Relaxed structures: Ta2WCo9

Films of Ta2WCo9 with (0001) faces were cut to different thicknesses. Each has the bulk's composition, and bare surfaces. Indices refer to the conventional cell of the ordered crystal (R-3m). The in-plane lattice was held at the bulk's, and all atoms relaxed.

Ta2WCo9 (R-3m), relaxed in PBEsol (Quantum ESPRESSO):
{"group": "R-3m", "cell": {"a": 5.064, "c": 18.426}, "sites": [["Co", "9e", 0, 0.5, 0], ["Co", "18h", 0.0162, 0.5081, 0.2241], ["Ta", "6c", 0, 0, 0.2184], ["W", "3a", 0, 0, 0]]}

The (0001) surface of Ta2WCo9 (R-3m), 6.1 Å film, relaxed in PBEsol (Quantum ESPRESSO):
12
Lattice="5.0639 0 0 -2.5319 4.3855 0 0 0 17.2391" pbc="T T F"
Ta 0 0 6.581
Co -1.256 2.199 6.639
Co 1.256 2.199 6.639
Co 0 4.373 6.639
Co 1.266 0.731 8.62
Co 3.798 0.731 8.62
W 0 2.924 8.62
Co 2.532 2.924 8.62
Co 0 1.474 10.6
Co -1.256 3.649 10.6
Co 1.256 3.649 10.6
Ta 2.532 1.462 10.659

The (0001) surface of Ta2WCo9 (R-3m), 12.3 Å film, relaxed in PBEsol (Quantum ESPRESSO):
24
Lattice="5.0639 0 0 -2.5319 4.3855 0 0 0 23.3835" pbc="T T F"
Ta 0 0 6.579
Co -1.252 2.201 6.643
Co 1.252 2.201 6.643
Co 0 4.369 6.643
Co 1.261 0.728 8.605
Co 3.803 0.728 8.605
W 0 2.924 8.628
Co 2.532 2.929 8.605
Co 0 1.388 10.639
Co -1.33 3.691 10.639
Co 1.33 3.691 10.639
Ta 2.532 1.462 10.737
Ta 0 2.924 12.646
Co 1.202 0.694 12.744
Co 3.862 0.694 12.744
Co 2.532 2.997 12.744
Co 0 1.456 14.778
W 2.532 1.462 14.756
Co -1.271 3.657 14.778
Co 1.271 3.657 14.778
Co 2.532 0.016 16.74
Co 1.28 2.185 16.74
Co 3.784 2.185 16.74
Ta 0 0 16.804

The (0001) surface of Ta2WCo9 (R-3m), 18.4 Å film, relaxed in PBEsol (Quantum ESPRESSO):
36
Lattice="5.0639 0 0 -2.5319 4.3855 0 0 0 29.528" pbc="T T F"
Ta 0 0 6.57
Co -1.251 2.201 6.634
Co 1.251 2.201 6.634
Co 0 4.369 6.634
Co 1.261 0.728 8.595
Co 3.803 0.728 8.595
W 0 2.924 8.623
Co 2.532 2.929 8.595
Co 0 1.388 10.631
Co -1.33 3.692 10.631
Co 1.33 3.692 10.631
Ta 2.532 1.462 10.734
Ta 0 2.924 12.644
Co 1.205 0.696 12.746
Co 3.859 0.696 12.746
Co 2.532 2.994 12.746
Co 0 1.462 14.764
W 2.532 1.462 14.764
Co -1.266 3.655 14.764
Co 1.266 3.655 14.764
Co -1.205 2.228 16.782
Co 1.205 2.228 16.782
Co 0 4.315 16.782
Ta 0 0 16.884
Ta 2.532 1.462 18.794
Co 0 1.536 18.897
Co -1.202 3.617 18.897
Co 1.202 3.617 18.897
W 0 0 20.905
Co -1.261 2.196 20.933
Co 1.261 2.196 20.933
Co 0 4.38 20.933
Co 1.251 0.723 22.893
Co 3.812 0.723 22.893
Co 2.532 2.94 22.893
Ta 0 2.924 22.958
